Relaxed structures: Sr11LuO24

A second Lu atom was put on Sr sites at different distances from the first, in Lu-doped SrO2. All runs used one cell of 36 atoms, in which the atoms and the lattice relaxed.

Sr11LuO24 (Amm2), spin-polarized, relaxed in PBEsol:
{"group": "Amm2", "cell": {"a": 9.61, "b": 15.576, "c": 8.02}, "sites": [["Lu", "2a", 0, 0, 0.5267], ["O", "4d", 0, 0.0704, 0.7613], ["O", "4d", 0, 0.1049, 0.3124], ["O", "4d", 0, 0.2006, 0.3148], ["O", "4e", 0.5, 0.0476, 0.7984], ["O", "4e", 0.5, 0.1174, 0.3041], ["O", "4e", 0.5, 0.2126, 0.301], ["O", "8f", 0.238, 0.0474, 0.5317], ["O", "8f", 0.2486, 0.1188, 0.035], ["O", "8f", 0.2495, 0.214, 0.0317], ["Sr", "2b", 0.5, 0, 0.5058], ["Sr", "4c", 0.2383, 0, 0.8312], ["Sr", "4d", 0, 0.1694, 0.9992], ["Sr", "4e", 0.5, 0.1657, 0.0012], ["Sr", "8f", 0.2492, 0.1649, 0.3317]]}

Sr5LuO12 (Cm), close pair, relaxed in PBEsol:
{"group": "Cm", "cell": {"a": 7.951, "b": 15.368, "c": 9.64, "beta": 90.43}, "sites": [["Lu", "2a", 0.1971, 0, 0.616], ["Lu", "2a", 0.4835, 0, 0.819], ["O", "4b", 0.1825, 0.3003, 0.8732], ["O", "4b", 0.1943, 0.3973, 0.8697], ["O", "4b", 0.1983, 0.2863, 0.3721], ["O", "4b", 0.204, 0.0481, 0.3895], ["O", "4b", 0.2053, 0.3824, 0.3776], ["O", "4b", 0.2197, 0.0484, 0.872], ["O", "4b", 0.4224, 0.0822, 0.6451], ["O", "4b", 0.4652, 0.0479, 0.1373], ["O", "4b", 0.4672, 0.2863, 0.1208], ["O", "4b", 0.472, 0.3827, 0.1229], ["O", "4b", 0.4783, 0.3997, 0.6268], ["O", "4b", 0.4852, 0.3031, 0.625], ["Sr", "2a", 0.0032, 0.5, 0.3915], ["Sr", "2a", 0.1784, 0, 0.1252], ["Sr", "4b", 0.1644, 0.3282, 0.6225], ["Sr", "4b", 0.1659, 0.3387, 0.123], ["Sr", "4b", 0.495, 0.3364, 0.8727], ["Sr", "4b", 0.4991, 0.3345, 0.3737]]}

Sr5LuO12 (P1), middle pair, relaxed in PBEsol:
36
Lattice="-7.4549 -0.0515 0.0579 -3.6638 -0.0761 -8.1057 -0.0639 -9.479 -0.0648" pbc="T T T"
Sr -4.978 -3.68 -7.969
Sr -5.354 -8.224 -7.896
O -10.268 -8.396 -7.741
O -9.967 -3.698 -7.46
O -4.743 -1.251 -7.178
O -4.565 -5.985 -7.103
O -7.453 -7.128 -7.046
O -6.674 -3.95 -6.193
O -8.51 -1.15 -6.128
Sr -9.032 -8.21 -5.539
Lu -6.526 -6.13 -5.468
Sr -8.908 -3.611 -5.319
Sr -6.239 -1.164 -5.307
O -5.445 -8.275 -5.197
O -6.417 -3.629 -4.775
O -8.479 -5.911 -4.669
O -8.623 -1.173 -4.656
O -6.7 -8.272 -4.394
O -4.781 -6.089 -3.732
O -2.855 -8.292 -3.418
O -4.761 -1.053 -3.442
O -2.692 -3.536 -3.32
Lu -5.013 -8.254 -2.9
Sr -5.068 -3.609 -2.792
Sr -2.278 -5.931 -2.681
Sr -2.367 -1.164 -2.605
O -4.865 -6.041 -2.251
O -4.738 -1.09 -1.973
O -2.946 -8.258 -1.937
O -2.783 -3.585 -1.848
O -6.473 -8.298 -1.114
O -6.453 -3.606 -0.819
O -1.01 -5.929 -0.487
O -1.189 -1.13 -0.536
Sr -5.919 -6.044 -0.078
Sr -6.216 -1.173 -0.058

Sr5LuO12 (Pm), far pair, relaxed in PBEsol:
{"group": "Pm", "cell": {"a": 8.017, "b": 9.53, "c": 8.191, "beta": 113.37}, "sites": [["Lu", "1a", 0.2106, 0, 0.6596], ["Lu", "1a", 0.4681, 0, 0.3035], ["O", "1a", 0.1034, 0, 0.8979], ["O", "1a", 0.1859, 0, 0.0965], ["O", "1a", 0.3655, 0, 0.496], ["O", "1a", 0.4877, 0, 0.8488], ["O", "1a", 0.7563, 0, 0.2965], ["O", "1a", 0.9162, 0, 0.4695], ["O", "1b", 0.1026, 0.5, 0.9128], ["O", "1b", 0.1862, 0.5, 0.1099], ["O", "1b", 0.4813, 0.5, 0.62], ["O", "1b", 0.5046, 0.5, 0.8083], ["O", "1b", 0.7686, 0.5, 0.2649], ["O", "1b", 0.8385, 0.5, 0.4625], ["O", "2c", 0.1719, 0.266, 0.5229], ["O", "2c", 0.1946, 0.2334, 0.7079], ["O", "2c", 0.4826, 0.2307, 0.2203], ["O", "2c", 0.5678, 0.2289, 0.4168], ["O", "2c", 0.8234, 0.2462, 0.8912], ["O", "2c", 0.9019, 0.2488, 0.0881], ["Sr", "1a", 0.8165, 0, 0.0073], ["Sr", "1b", 0.1765, 0.5, 0.6506], ["Sr", "1b", 0.5009, 0.5, 0.3401], ["Sr", "1b", 0.8324, 0.5, 0.9938], ["Sr", "2c", 0.1612, 0.2482, 0.9937], ["Sr", "2c", 0.5026, 0.2285, 0.682], ["Sr", "2c", 0.8429, 0.2478, 0.3579]]}
